Relaxed structures: KTlSeS

A uniaxial stress strained KTlSeS along [010]. Positive strain is tensile. Indices refer to the conventional cell of the ordered crystal (Ima2). On the tetragonal axes of the simpler crystal in which Se and S aren't told apart, [010] is of the type <100>. The atoms and the rest of the lattice relaxed, so that the only stress is the imposed one.

KTlSeS (Ima2), relaxed in MS-PBEl (VASP):
{"group": "Ima2", "cell": {"a": 7.109, "b": 8.242, "c": 8.214}, "sites": [["K", "4a", 0, 0, 0.2517], ["S", "4b", 0.25, 0.1614, 0.5828], ["Se", "4b", 0.25, 0.6728, 0.42], ["Tl", "4a", 0, 0, 0.7455]]}

KTlSeS (Ima2), +0.75% uniaxial strain along [010], relaxed in r2SCAN (our DFT code):
{"group": "Ima2", "cell": {"a": 7.022, "b": 8.06, "c": 7.972}, "sites": [["K", "4a", 0, 0, 0.2515], ["S", "4b", 0.25, 0.1672, 0.5774], ["Se", "4b", 0.25, 0.6776, 0.4263], ["Tl", "4a", 0, 0, 0.7448]]}

KTlSeS (Ima2), +0.75% uniaxial strain along [010], relaxed in PBEsol (our DFT code):
{"group": "Ima2", "cell": {"a": 6.953, "b": 7.95, "c": 7.86}, "sites": [["K", "4a", 0, 0, 0.2512], ["S", "4b", 0.25, 0.1697, 0.5749], ["Se", "4b", 0.25, 0.6806, 0.4291], ["Tl", "4a", 0, 0, 0.7448]]}

KTlSeS (Ima2), +0.75% uniaxial strain along [010], relaxed in MS-PBEl (VASP):
{"group": "Ima2", "cell": {"a": 7.107, "b": 8.306, "c": 8.193}, "sites": [["K", "4a", 0, 0, 0.2521], ["S", "4b", 0.25, 0.1602, 0.5823], ["Se", "4b", 0.25, 0.6719, 0.4201], ["Tl", "4a", 0, 0, 0.7455]]}

KTlSeS (Ima2), +1.5% uniaxial strain along [010], relaxed in r2SCAN (our DFT code):
{"group": "Ima2", "cell": {"a": 7.019, "b": 8.12, "c": 7.956}, "sites": [["K", "4a", 0, 0, 0.2518], ["S", "4b", 0.25, 0.1661, 0.5771], ["Se", "4b", 0.25, 0.6769, 0.4263], ["Tl", "4a", 0, 0, 0.7448]]}

KTlSeS (Ima2), +1.5% uniaxial strain along [010], relaxed in PBEsol (our DFT code):
{"group": "Ima2", "cell": {"a": 6.949, "b": 8.009, "c": 7.844}, "sites": [["K", "4a", 0, 0, 0.2515], ["S", "4b", 0.25, 0.1687, 0.5746], ["Se", "4b", 0.25, 0.6799, 0.4291], ["Tl", "4a", 0, 0, 0.7448]]}

KTlSeS (Ima2), +1.5% uniaxial strain along [010], relaxed in MS-PBEl (VASP):
{"group": "Ima2", "cell": {"a": 7.106, "b": 8.368, "c": 8.174}, "sites": [["K", "4a", 0, 0, 0.2525], ["S", "4b", 0.25, 0.159, 0.5817], ["Se", "4b", 0.25, 0.671, 0.4203], ["Tl", "4a", 0, 0, 0.7455]]}

KTlSeS (Ima2), +2.25% uniaxial strain along [010], relaxed in r2SCAN (our DFT code):
{"group": "Ima2", "cell": {"a": 7.016, "b": 8.18, "c": 7.941}, "sites": [["K", "4a", 0, 0, 0.2521], ["S", "4b", 0.25, 0.165, 0.5767], ["Se", "4b", 0.25, 0.6761, 0.4263], ["Tl", "4a", 0, 0, 0.7449]]}

KTlSeS (Ima2), +2.25% uniaxial strain along [010], relaxed in PBEsol (our DFT code):
{"group": "Ima2", "cell": {"a": 6.946, "b": 8.068, "c": 7.829}, "sites": [["K", "4a", 0, 0, 0.2518], ["S", "4b", 0.25, 0.1676, 0.5743], ["Se", "4b", 0.25, 0.6792, 0.4291], ["Tl", "4a", 0, 0, 0.7449]]}

KTlSeS (Ima2), +2.25% uniaxial strain along [010], relaxed in MS-PBEl (VASP):
{"group": "Ima2", "cell": {"a": 7.104, "b": 8.429, "c": 8.156}, "sites": [["K", "4a", 0, 0, 0.2529], ["S", "4b", 0.25, 0.1578, 0.5812], ["Se", "4b", 0.25, 0.6701, 0.4204], ["Tl", "4a", 0, 0, 0.7455]]}

KTlSeS (Ima2), +2.25% uniaxial strain along [010], other dimensions held, relaxed in r2SCAN (our DFT code):
{"group": "Ima2", "cell": {"a": 7.026, "b": 8.18, "c": 7.988}, "sites": [["K", "4a", 0, 0, 0.252], ["S", "4b", 0.25, 0.1647, 0.5776], ["Se", "4b", 0.25, 0.6759, 0.4255], ["Tl", "4a", 0, 0, 0.7449]]}

KTlSeS (Ima2), +2.25% uniaxial strain along [010], other dimensions held, relaxed in PBEsol (our DFT code):
{"group": "Ima2", "cell": {"a": 6.957, "b": 8.068, "c": 7.875}, "sites": [["K", "4a", 0, 0, 0.2517], ["S", "4b", 0.25, 0.1672, 0.5751], ["Se", "4b", 0.25, 0.6789, 0.4283], ["Tl", "4a", 0, 0, 0.7449]]}

KTlSeS (Ima2), +2.25% uniaxial strain along [010], other dimensions held, relaxed in MS-PBEl (VASP):
{"group": "Ima2", "cell": {"a": 7.109, "b": 8.429, "c": 8.214}, "sites": [["K", "4a", 0, 0, 0.2529], ["S", "4b", 0.25, 0.1576, 0.5822], ["Se", "4b", 0.25, 0.6699, 0.4195], ["Tl", "4a", 0, 0, 0.7454]]}
